Relaxed structures: Ca5Ge3O11

In Ca5Ge3O11, one Ge atom in 6 (site 2 of 3) was replaced by Ga or Sn. All runs used one cell of 38 atoms, in which the atoms and the lattice relaxed.

Ca5Ge3O11 (P-1), relaxed in SG4 (VASP):
{"group": "P-1", "cell": {"a": 6.966, "b": 6.972, "c": 11.008, "alpha": 85.25, "beta": 84.66, "gamma": 77.65}, "sites": [["Ca", "2i", 0.0112, 0.0263, 0.2434], ["Ca", "2i", 0.079, 0.4529, 0.7567], ["Ca", "2i", 0.2914, 0.703, 0.0023], ["Ca", "2i", 0.3202, 0.6762, 0.4964], ["Ca", "2i", 0.4583, 0.0899, 0.7651], ["Ge", "2i", 0.1908, 0.185, 0.4638], ["Ge", "2i", 0.208, 0.2128, 0.0156], ["Ge", "2i", 0.4477, 0.433, 0.2662], ["O", "2i", 0.0107, 0.691, 0.8951], ["O", "2i", 0.0283, 0.7133, 0.6072], ["O", "2i", 0.1375, 0.1489, 0.8752], ["O", "2i", 0.1629, 0.1594, 0.622], ["O", "2i", 0.2408, 0.5837, 0.2092], ["O", "2i", 0.284, 0.9674, 0.3884], ["O", "2i", 0.2968, 0.9922, 0.1032], ["O", "2i", 0.3605, 0.3478, 0.4241], ["O", "2i", 0.3727, 0.3653, 0.9626], ["O", "2i", 0.4049, 0.7736, 0.795], ["O", "2i", 0.4125, 0.4224, 0.6695]]}

Ca5Ge3O11 (P-1), relaxed in r2SCAN+D3(BJ) (our DFT code):
{"group": "P-1", "cell": {"a": 6.928, "b": 6.953, "c": 10.974, "alpha": 85.4, "beta": 84.64, "gamma": 77.52}, "sites": [["Ca", "2i", 0.0057, 0.0322, 0.2434], ["Ca", "2i", 0.0754, 0.4502, 0.7544], ["Ca", "2i", 0.2875, 0.7029, 0.0044], ["Ca", "2i", 0.3172, 0.6737, 0.4932], ["Ca", "2i", 0.4574, 0.094, 0.7667], ["Ge", "2i", 0.1946, 0.183, 0.4638], ["Ge", "2i", 0.2072, 0.2143, 0.0158], ["Ge", "2i", 0.4546, 0.4278, 0.2669], ["O", "2i", 0.0096, 0.6855, 0.8946], ["O", "2i", 0.025, 0.7111, 0.6056], ["O", "2i", 0.131, 0.1509, 0.8772], ["O", "2i", 0.1647, 0.1573, 0.6216], ["O", "2i", 0.2469, 0.5801, 0.2116], ["O", "2i", 0.2839, 0.9661, 0.3874], ["O", "2i", 0.2953, 0.9944, 0.1031], ["O", "2i", 0.3668, 0.3415, 0.4235], ["O", "2i", 0.3741, 0.3628, 0.9614], ["O", "2i", 0.398, 0.7779, 0.7957], ["O", "2i", 0.408, 0.4261, 0.6691]]}

Ga substituting for Ge (site 2 of 3) in Ca5Ge3O11 (P-1), 1 in 6, spin-polarized, relaxed in HSE06 (our DFT code):
38
Lattice="7.0348 0.004 -0.0292 1.5285 6.865 0.0181 1.0094 0.7323 11.0078" pbc="T T T"
Ca 5.508 2.052 -0.003
Ca 3.193 4.948 0.007
Ga 1.729 1.391 0.281
O 5.46 4.386 0.259
O 7.416 2.123 1.219
O 3.676 6.779 1.263
O 7.414 5.939 1.364
O 4.618 1.745 2.225
O 2.728 4.063 2.199
Ca 7.509 3.891 2.613
Ca 5.435 6.457 2.629
Ca 0.361 0.295 2.689
Ge 3.997 3.178 2.936
O 5.262 4.203 3.603
O 7.555 6.008 4.165
O 7.65 2.245 4.318
O 3.883 6.946 4.355
O 3.43 2.731 4.65
Ge 2.072 1.629 5.103
Ca 5.764 2.578 5.483
Ca 3.812 5.026 5.51
Ge 7.506 5.968 5.885
O 6.141 4.869 6.335
O 5.703 0.648 6.649
O 1.923 5.368 6.693
O 2.025 1.58 6.824
O 4.291 3.379 7.408
Ge 5.574 4.403 8.04
Ca 4.116 1.107 8.318
Ca 2.044 3.711 8.349
Ca 9.216 7.351 8.321
O 6.831 3.429 8.693
O 4.896 5.836 8.702
O 2.256 1.734 9.562
O 5.87 0.755 9.84
O 2.071 5.499 9.867
O 4.157 3.271 10.775
Ge 7.78 6.171 10.802

Ga substituting for Ge (site 2 of 3) in Ca5Ge3O11 (P-1), 1 in 6, spin-polarized, relaxed in PBEsol (our DFT code):
38
Lattice="6.9582 0.0051 -0.0322 1.5129 6.7939 0.0112 0.9939 0.7151 10.961" pbc="T T T"
Ga 1.824 1.464 0.187
O 5.377 4.315 0.376
O 7.403 2.127 1.187
O 3.683 6.757 1.213
O 7.357 5.887 1.37
O 4.613 1.722 2.193
O 2.705 4.108 2.22
Ca 7.436 3.865 2.631
Ca 5.399 6.392 2.639
Ca 0.389 0.298 2.671
Ge 3.984 3.167 2.901
O 5.253 4.182 3.601
O 7.469 5.971 4.135
O 7.554 2.223 4.27
O 3.833 6.85 4.294
O 3.424 2.702 4.63
Ge 2.052 1.604 5.081
Ca 5.703 2.555 5.483
Ca 3.763 4.96 5.487
Ge 7.407 5.907 5.869
O 6.037 4.809 6.312
O 5.632 0.659 6.667
O 1.906 5.294 6.689
O 1.994 1.546 6.809
O 4.202 3.326 7.321
Ge 5.461 4.335 8.051
Ca 4.055 1.136 8.333
Ca 2.034 3.632 8.336
Ca 9.095 7.223 8.259
O 6.755 3.372 8.676
O 4.808 5.801 8.698
O 2.108 1.63 9.524
O 5.774 0.715 9.801
O 2.022 5.38 9.83
O 4.143 3.241 10.415
Ge 7.677 6.076 10.774
Ca 6.392 2.71 10.929
Ca 4.105 5.546 10.956

Ga substituting for Ge (site 2 of 3) in Ca5Ge3O11 (P-1), 1 in 6, spin-polarized, relaxed in r2SCAN (our DFT code):
38
Lattice="6.9838 -0.0365 -0.0584 1.4776 6.8301 -0.0171 0.9521 0.6775 10.9795" pbc="T T T"
Ca 3.108 4.852 -0.022
O 5.359 4.302 0.228
Ga 1.77 1.416 0.311
O 7.361 2.076 1.18
O 3.624 6.723 1.198
O 7.319 5.855 1.324
O 4.538 1.704 2.15
O 2.673 4.053 2.192
Ca 7.413 3.826 2.591
Ca 5.356 6.377 2.594
Ca 0.371 0.277 2.684
Ge 3.941 3.131 2.897
O 5.214 4.146 3.565
O 7.442 5.957 4.11
O 7.567 2.176 4.274
O 3.79 6.871 4.293
O 3.395 2.671 4.618
Ge 2.033 1.585 5.093
Ca 5.697 2.528 5.471
Ca 3.734 4.956 5.467
Ge 7.391 5.899 5.833
O 6.031 4.811 6.287
O 5.653 0.608 6.656
O 1.859 5.321 6.671
O 1.983 1.534 6.817
O 4.194 3.325 7.309
Ge 5.458 4.339 8.005
Ca 9.07 7.192 8.214
Ca 4.083 1.113 8.337
Ca 2.012 3.658 8.33
O 6.723 3.343 8.625
O 4.771 5.785 8.651
O 2.158 1.673 9.558
O 5.802 0.653 9.803
O 1.972 5.409 9.83
O 3.987 3.108 10.369
Ge 7.628 6.033 10.734
Ca 6.378 2.666 10.928

Ga substituting for Ge (site 2 of 3) in Ca5Ge3O11 (P-1), 1 in 6, spin-polarized, relaxed in r2SCAN+D3(BJ) (our DFT code):
38
Lattice="6.9555 -0.0376 -0.0681 1.4704 6.7951 -0.0148 0.9327 0.6809 10.9377" pbc="T T T"
Ca 5.391 1.963 -0.047
O 5.328 4.271 0.236
Ga 1.771 1.423 0.311
O 7.329 2.074 1.16
O 3.624 6.701 1.206
O 7.287 5.845 1.308
O 2.65 4.03 2.15
O 4.542 1.701 2.162
Ca 7.371 3.816 2.567
Ca 5.342 6.355 2.598
Ca 0.372 0.285 2.675
Ge 3.918 3.133 2.876
O 5.184 4.148 3.551
O 7.423 5.912 4.083
O 7.52 2.167 4.239
O 3.777 6.843 4.283
O 3.361 2.685 4.596
Ge 2.013 1.59 5.075
Ca 5.654 2.51 5.426
Ca 3.72 4.941 5.463
Ge 7.361 5.856 5.804
O 6.011 4.764 6.26
O 5.611 0.6 6.613
O 1.854 5.298 6.663
O 1.96 1.534 6.796
O 4.173 3.286 7.272
Ge 5.437 4.291 7.976
Ca 8.991 7.183 8.176
Ca 4.034 1.094 8.278
Ca 2.015 3.645 8.319
O 6.702 3.299 8.598
O 4.74 5.736 8.605
O 2.138 1.639 9.53
O 5.731 0.657 9.754
O 1.94 5.398 9.792
O 3.947 3.113 10.3
Ge 7.567 6.009 10.688
Ca 4.024 5.535 10.901

Sn substituting for Ge (site 2 of 3) in Ca5Ge3O11 (P-1), 1 in 6, relaxed in HSE06 (our DFT code):
38
Lattice="7.0433 0.0136 -0.0194 1.5398 6.864 -0.0137 1.0275 0.6787 11.0239" pbc="T T T"
Sn 1.894 1.569 0.251
O 5.473 4.436 0.305
O 7.411 2.208 1.255
O 3.682 6.792 1.261
O 7.48 5.911 1.383
O 4.653 1.666 2.221
O 2.747 3.935 2.172
Ca 5.449 6.39 2.616
Ca 0.294 0.338 2.716
Ca 7.556 3.94 2.71
Ge 4.037 3.101 2.937
O 5.277 4.158 3.6
O 7.564 6.003 4.177
O 7.67 2.237 4.348
O 3.873 6.905 4.313
O 3.458 2.668 4.646
Ge 2.086 1.587 5.112
Ca 5.789 2.568 5.55
Ca 3.819 4.99 5.491
Ge 7.504 5.956 5.904
O 6.128 4.882 6.335
O 5.725 0.638 6.705
O 1.92 5.321 6.673
O 2.035 1.539 6.832
O 4.287 3.386 7.341
Ge 5.538 4.404 8.054
Ca 2.043 3.635 8.303
Ca 9.282 7.23 8.317
Ca 4.179 1.148 8.4
O 6.828 3.443 8.654
O 4.896 5.865 8.693
O 2.136 1.645 9.574
O 5.925 0.685 9.893
O 2.085 5.364 9.891
O 4.32 3.27 10.43
Ge 7.842 6.11 10.835
Ca 6.505 2.786 10.948
Ca 4.238 5.538 11

Sn substituting for Ge (site 2 of 3) in Ca5Ge3O11 (P-1), 1 in 6, relaxed in PBEsol (our DFT code):
38
Lattice="7.0038 0.0125 -0.0287 1.5301 6.8224 -0.0218 1.007 0.6646 10.9636" pbc="T T T"
Sn 1.914 1.597 0.26
O 5.419 4.392 0.323
O 7.356 2.201 1.254
O 3.669 6.75 1.256
O 7.453 5.879 1.372
O 2.713 3.904 2.107
O 4.638 1.637 2.157
Ca 5.427 6.345 2.593
Ca 0.31 0.34 2.706
Ca 7.508 3.921 2.691
Ge 4.023 3.081 2.882
O 5.26 4.142 3.571
O 7.508 5.97 4.123
O 7.61 2.227 4.308
O 3.844 6.842 4.263
O 3.453 2.656 4.617
Ge 2.07 1.57 5.086
Ca 5.747 2.552 5.518
Ca 3.79 4.948 5.456
Ge 7.449 5.915 5.861
O 6.062 4.835 6.284
O 1.913 5.275 6.645
O 5.686 0.644 6.686
O 2.024 1.517 6.818
O 4.228 3.341 7.284
Ge 5.475 4.359 8.032
Ca 2.025 3.596 8.257
Ca 9.207 7.168 8.256
Ca 4.134 1.145 8.355
O 6.788 3.388 8.606
O 4.825 5.843 8.648
O 2.094 1.619 9.535
O 5.863 0.673 9.824
O 2.062 5.304 9.825
O 4.305 3.263 10.291
Ge 7.772 6.051 10.767
Ca 6.474 2.742 10.87
Ca 4.188 5.523 10.923

Sn substituting for Ge (site 2 of 3) in Ca5Ge3O11 (P-1), 1 in 6, relaxed in r2SCAN (our DFT code):
38
Lattice="7.0237 0.0155 -0.0275 1.5374 6.8431 -0.0213 1.0121 0.6675 10.9957" pbc="T T T"
Sn 1.909 1.592 0.257
O 5.448 4.418 0.322
O 7.389 2.214 1.251
O 3.684 6.781 1.256
O 7.484 5.903 1.361
O 2.739 3.911 2.133
O 4.662 1.655 2.194
Ca 5.448 6.365 2.601
Ca 0.304 0.347 2.716
Ca 7.534 3.939 2.699
Ge 4.038 3.09 2.909
O 5.271 4.152 3.583
O 7.532 5.99 4.148
O 7.65 2.239 4.329
O 3.861 6.881 4.283
O 3.455 2.66 4.625
Ge 2.083 1.581 5.1
Ca 5.767 2.557 5.532
Ca 3.801 4.97 5.471
Ge 7.469 5.932 5.879
O 6.092 4.859 6.307
O 5.699 0.633 6.697
O 1.905 5.292 6.657
O 2.035 1.523 6.824
O 4.253 3.362 7.306
Ge 5.5 4.379 8.035
Ca 2.033 3.606 8.28
Ca 9.235 7.194 8.278
Ca 4.146 1.15 8.38
O 6.797 3.407 8.617
O 4.85 5.847 8.661
O 2.092 1.619 9.573
O 5.879 0.667 9.863
O 2.059 5.321 9.86
O 4.305 3.26 10.339
Ge 7.801 6.074 10.801
Ca 6.493 2.753 10.904
Ca 4.203 5.539 10.958

Sn substituting for Ge (site 2 of 3) in Ca5Ge3O11 (P-1), 1 in 6, relaxed in SG4 (VASP):
38
Lattice="7.0209 0.0097 -0.0314 1.5311 6.8345 -0.0226 1.005 0.6651 10.9748" pbc="T T T"
Sn 1.92 1.608 0.263
O 5.435 4.401 0.328
O 7.372 2.203 1.247
O 3.679 6.772 1.259
O 7.47 5.89 1.369
O 2.714 3.874 2.083
O 4.662 1.642 2.175
Ca 5.439 6.36 2.598
Ca 0.307 0.349 2.71
Ca 7.518 3.925 2.687
Ge 4.026 3.083 2.883
O 5.255 4.154 3.57
O 7.528 5.972 4.129
O 7.625 2.229 4.311
O 3.849 6.863 4.27
O 3.444 2.667 4.615
Ge 2.068 1.577 5.092
Ca 5.752 2.549 5.517
Ca 3.799 4.964 5.469
Ge 7.465 5.918 5.866
O 6.083 4.836 6.289
O 5.693 0.635 6.687
O 1.911 5.288 6.656
O 2.024 1.523 6.821
O 4.242 3.343 7.285
Ge 5.491 4.357 8.035
Ca 2.034 3.603 8.272
Ca 9.214 7.186 8.261
Ca 4.138 1.143 8.365
O 6.802 3.386 8.61
O 4.839 5.84 8.646
O 2.095 1.614 9.552
O 5.869 0.667 9.839
O 2.056 5.316 9.841
O 4.306 3.264 10.285
Ge 7.784 6.06 10.779
Ca 6.484 2.742 10.88
Ca 4.195 5.54 10.926
